Relaxed structures: NbCo4Cu

Superlattices of NbCo4Cu and TaCo4Cu were built with (001) interfaces. Each has n planes of Nb and then n of Ta, and n was varied. Each stands free: its atoms and lattice relaxed, so the two kinds of layer share one in-plane lattice. The two pure crystals are given unstrained, in the same structure.

NbCo4Cu (F-43m), spin-polarized, relaxed in PBEsol (VASP):
{"group": "F-43m", "cell": {"a": 6.516}, "sites": [["Co", "16e", 0.1245, 0.1245, 0.6245], ["Cu", "4c", 0.25, 0.25, 0.25], ["Nb", "4a", 0, 0, 0]]}

NbCo4Cu (F-43m), spin-polarized, relaxed in WC (GPAW):
{"group": "F-43m", "cell": {"a": 6.544}, "sites": [["Co", "16e", 0.1244, 0.1244, 0.6244], ["Cu", "4c", 0.25, 0.25, 0.25], ["Nb", "4a", 0, 0, 0]]}

TaNbCo8Cu2 (P-4m2), 1 + 1 superlattice, spin-polarized, relaxed in PBEsol (VASP):
{"group": "P-4m2", "cell": {"a": 4.6, "c": 6.512}, "sites": [["Co", "4j", 0, 0.2485, 0.3753], ["Co", "4k", 0.2511, 0.5, 0.124], ["Cu", "2g", 0, 0.5, 0.7507], ["Nb", "1c", 0.5, 0.5, 0.5], ["Ta", "1a", 0, 0, 0]]}

TaNbCo8Cu2 (P-4m2), 1 + 1 superlattice, spin-polarized, relaxed in WC (GPAW):
{"group": "P-4m2", "cell": {"a": 4.623, "c": 6.543}, "sites": [["Co", "4j", 0, 0.2485, 0.3754], ["Co", "4k", 0.2512, 0.5, 0.1241], ["Cu", "2g", 0, 0.5, 0.7506], ["Nb", "1c", 0.5, 0.5, 0.5], ["Ta", "1a", 0, 0, 0]]}

TaNbCo8Cu2 (P-4m2), 2 + 2 superlattice, spin-polarized, relaxed in r2SCAN (VASP):
{"group": "P-4m2", "cell": {"a": 4.681, "c": 13.238}, "sites": [["Co", "4j", 0, 0.2492, 0.8132], ["Co", "4j", 0, 0.2504, 0.3118], ["Co", "4k", 0.2502, 0.5, 0.4373], ["Co", "4k", 0.2503, 0.5, 0.9377], ["Cu", "1a", 0, 0, 0], ["Cu", "1d", 0, 0, 0.5], ["Cu", "2f", 0.5, 0.5, 0.249], ["Nb", "2g", 0, 0.5, 0.6251], ["Ta", "2g", 0, 0.5, 0.125]]}

TaNbCo8Cu2 (P-4m2), 2 + 2 superlattice, spin-polarized, relaxed in PBEsol (VASP):
{"group": "P-4m2", "cell": {"a": 4.6, "c": 13.028}, "sites": [["Co", "4j", 0, 0.251, 0.8131], ["Co", "4j", 0, 0.2515, 0.3125], ["Co", "4k", 0.2487, 0.5, 0.9373], ["Co", "4k", 0.2488, 0.5, 0.4371], ["Cu", "1a", 0, 0, 0], ["Cu", "1d", 0, 0, 0.5], ["Cu", "2f", 0.5, 0.5, 0.2494], ["Nb", "2g", 0, 0.5, 0.625], ["Ta", "2g", 0, 0.5, 0.1249]]}
